Relaxed structures: In2Si2O7

In In2Si2O7, one In atom in 6 was replaced by Na, Nb or Ta. All runs used one cell of 33 atoms, in which the atoms and the lattice relaxed.

Na substituting for In in In2Si2O7 (C2/m), 1 in 6, spin-polarized, relaxed in r2SCAN (VASP):
{"group": "C2", "cell": {"a": 12.69, "b": 8.761, "c": 7.291, "beta": 93.78}, "sites": [["In", "2b", 0, 0.9799, 0.5], ["In", "4c", 0.1677, 0.8596, 0.174], ["In", "4c", 0.1704, 0.4758, 0.1611], ["Na", "2b", 0, 0.3707, 0.5], ["O", "2a", 0, 0.1736, 0], ["O", "4c", 0.0055, 0.8226, 0.2743], ["O", "4c", 0.0149, 0.5163, 0.2366], ["O", "4c", 0.0582, 0.1613, 0.6771], ["O", "4c", 0.117, 0.677, 0.9905], ["O", "4c", 0.1529, 0.6376, 0.6483], ["O", "4c", 0.1605, 0.0132, 0.3966], ["O", "4c", 0.1732, 0.0171, 0.9521], ["O", "4c", 0.1734, 0.325, 0.9325], ["O", "4c", 0.1796, 0.3177, 0.374], ["O", "4c", 0.2306, 0.6668, 0.3344], ["Si", "4c", 0.0588, 0.6658, 0.7841], ["Si", "4c", 0.1067, 0.1693, 0.8885], ["Si", "4c", 0.2352, 0.1629, 0.4446]]}

Na substituting for In in In2Si2O7 (C2/m), 1 in 6, spin-polarized, relaxed in PBEsol (VASP):
{"group": "C2", "cell": {"a": 12.687, "b": 8.77, "c": 7.307, "beta": 93.73}, "sites": [["In", "2b", 0, 0.9801, 0.5], ["In", "4c", 0.1679, 0.8597, 0.1725], ["In", "4c", 0.1697, 0.4761, 0.1588], ["Na", "2b", 0, 0.3711, 0.5], ["O", "2a", 0, 0.1713, 0], ["O", "4c", 0.0073, 0.8236, 0.2744], ["O", "4c", 0.0156, 0.5147, 0.2378], ["O", "4c", 0.0595, 0.16, 0.6735], ["O", "4c", 0.1168, 0.6779, 0.9904], ["O", "4c", 0.1508, 0.6388, 0.645], ["O", "4c", 0.1615, 0.0127, 0.3955], ["O", "4c", 0.1727, 0.3259, 0.9306], ["O", "4c", 0.1742, 0.016, 0.9513], ["O", "4c", 0.18, 0.3192, 0.3743], ["O", "4c", 0.2309, 0.6669, 0.3325], ["Si", "4c", 0.0574, 0.6659, 0.7844], ["Si", "4c", 0.1064, 0.1681, 0.8859], ["Si", "4c", 0.2361, 0.1634, 0.445]]}

Nb substituting for In in In2Si2O7 (C2/m), 1 in 6, spin-polarized, relaxed in r2SCAN (VASP):
{"group": "C2", "cell": {"a": 12.609, "b": 8.704, "c": 7.254, "beta": 94.65}, "sites": [["In", "2b", 0, 0.9706, 0.5], ["In", "4c", 0.1654, 0.4743, 0.1663], ["In", "4c", 0.1677, 0.8582, 0.1653], ["Nb", "2b", 0, 0.3546, 0.5], ["O", "2a", 0, 0.1632, 0], ["O", "4c", 0.0056, 0.5154, 0.2773], ["O", "4c", 0.0068, 0.8239, 0.2678], ["O", "4c", 0.0547, 0.1648, 0.6671], ["O", "4c", 0.1095, 0.6657, 0.9978], ["O", "4c", 0.1544, 0.3175, 0.3947], ["O", "4c", 0.1641, 0.0091, 0.3958], ["O", "4c", 0.1673, 0.6786, 0.6667], ["O", "4c", 0.1709, 0.321, 0.9372], ["O", "4c", 0.1728, 0.0104, 0.936], ["O", "4c", 0.2255, 0.6662, 0.3345], ["Si", "4c", 0.0631, 0.669, 0.7822], ["Si", "4c", 0.1031, 0.165, 0.8827], ["Si", "4c", 0.2294, 0.1668, 0.4494]]}

Nb substituting for In in In2Si2O7 (C2/m), 1 in 6, spin-polarized, relaxed in PBEsol (VASP):
{"group": "C2", "cell": {"a": 12.634, "b": 8.704, "c": 7.275, "beta": 94.69}, "sites": [["In", "2b", 0, 0.9681, 0.5], ["In", "4c", 0.1652, 0.8571, 0.1643], ["In", "4c", 0.1695, 0.4717, 0.1671], ["Nb", "2b", 0, 0.3558, 0.5], ["O", "2a", 0, 0.1726, 0], ["O", "4c", 0.0012, 0.5113, 0.2888], ["O", "4c", 0.0062, 0.8204, 0.2678], ["O", "4c", 0.0529, 0.1704, 0.6642], ["O", "4c", 0.1078, 0.6597, 0.0005], ["O", "4c", 0.1506, 0.3203, 0.4012], ["O", "4c", 0.1617, 0.0085, 0.3962], ["O", "4c", 0.1691, 0.0089, 0.9327], ["O", "4c", 0.1729, 0.6841, 0.6741], ["O", "4c", 0.1739, 0.3224, 0.9343], ["O", "4c", 0.2256, 0.6657, 0.3346], ["Si", "4c", 0.0657, 0.6663, 0.7821], ["Si", "4c", 0.1031, 0.1679, 0.8812], ["Si", "4c", 0.2269, 0.1671, 0.45]]}

Ta substituting for In in In2Si2O7 (C2/m), 1 in 6, relaxed in r2SCAN (VASP):
33
Lattice="-5.8114 -0.0657 -4.6033 -4.5317 -4.3526 4.5178 -4.457 4.3053 4.5465" pbc="T T T"
Si -4.642 0.044 -2.789
O -6.244 -0.162 -2.712
Si -7.739 0.031 -2.081
O -4.098 0.211 -1.272
O -7.651 1.406 -1.165
O -8.101 -1.228 -1.112
In -6.849 -2.664 -0.213
In -10.202 -1.687 -0.159
Ta -6.832 2.641 0.041
O -8.834 -3.032 0.778
O -5.593 -1.307 0.85
O -6.069 1.278 1.128
O -8.397 3.021 1.072
O -9.762 -0.306 1.323
O -2.95 0.193 1.256
Si -5.978 -0.151 1.936
O -7.442 -0.52 2.576
Si -9.037 -0.173 2.727
O -11.88 -0.192 3.211
O -4.954 -0.087 3.159
O -5.731 -3.032 3.426
O -9.302 1.274 3.439
O -6.31 3 3.401
O -9.467 -1.423 3.763
In -7.68 -2.596 4.315
In -8.048 2.724 4.549
In -4.699 1.76 4.687
O -6.502 -1.325 5.447
O -10.71 -0.004 5.652
O -7.064 1.293 5.733
Si -7.03 -0.144 6.448
O -8.515 -0.566 6.981
Si -10.079 -0.154 7.165

Ta substituting for In in In2Si2O7 (C2/m), 1 in 6, relaxed in PBEsol (VASP):
33
Lattice="-5.8008 -0.0646 -4.6151 -4.5252 -4.346 4.5323 -4.4548 4.3068 4.5646" pbc="T T T"
Si -4.638 0.036 -2.798
O -6.25 -0.181 -2.729
Si -7.748 0.031 -2.086
O -4.088 0.197 -1.273
O -7.653 1.409 -1.162
O -8.11 -1.237 -1.111
In -6.842 -2.657 -0.205
In -10.192 -1.675 -0.145
Ta -6.827 2.64 0.044
O -8.821 -3.018 0.788
O -5.579 -1.315 0.865
O -6.072 1.283 1.137
O -8.409 3.004 1.064
O -9.762 -0.265 1.325
O -2.973 0.195 1.254
Si -5.964 -0.149 1.954
O -7.434 -0.524 2.602
Si -9.036 -0.163 2.746
O -11.847 -0.188 3.232
O -4.932 -0.063 3.183
O -5.728 -3.01 3.429
O -6.285 2.989 3.429
O -9.295 1.291 3.468
O -9.46 -1.428 3.779
In -7.668 -2.588 4.319
In -8.035 2.727 4.573
In -4.685 1.774 4.697
O -6.478 -1.337 5.47
O -10.714 -0.007 5.671
O -6.989 1.312 5.736
Si -6.997 -0.132 6.463
O -8.495 -0.539 6.994
Si -10.069 -0.141 7.19
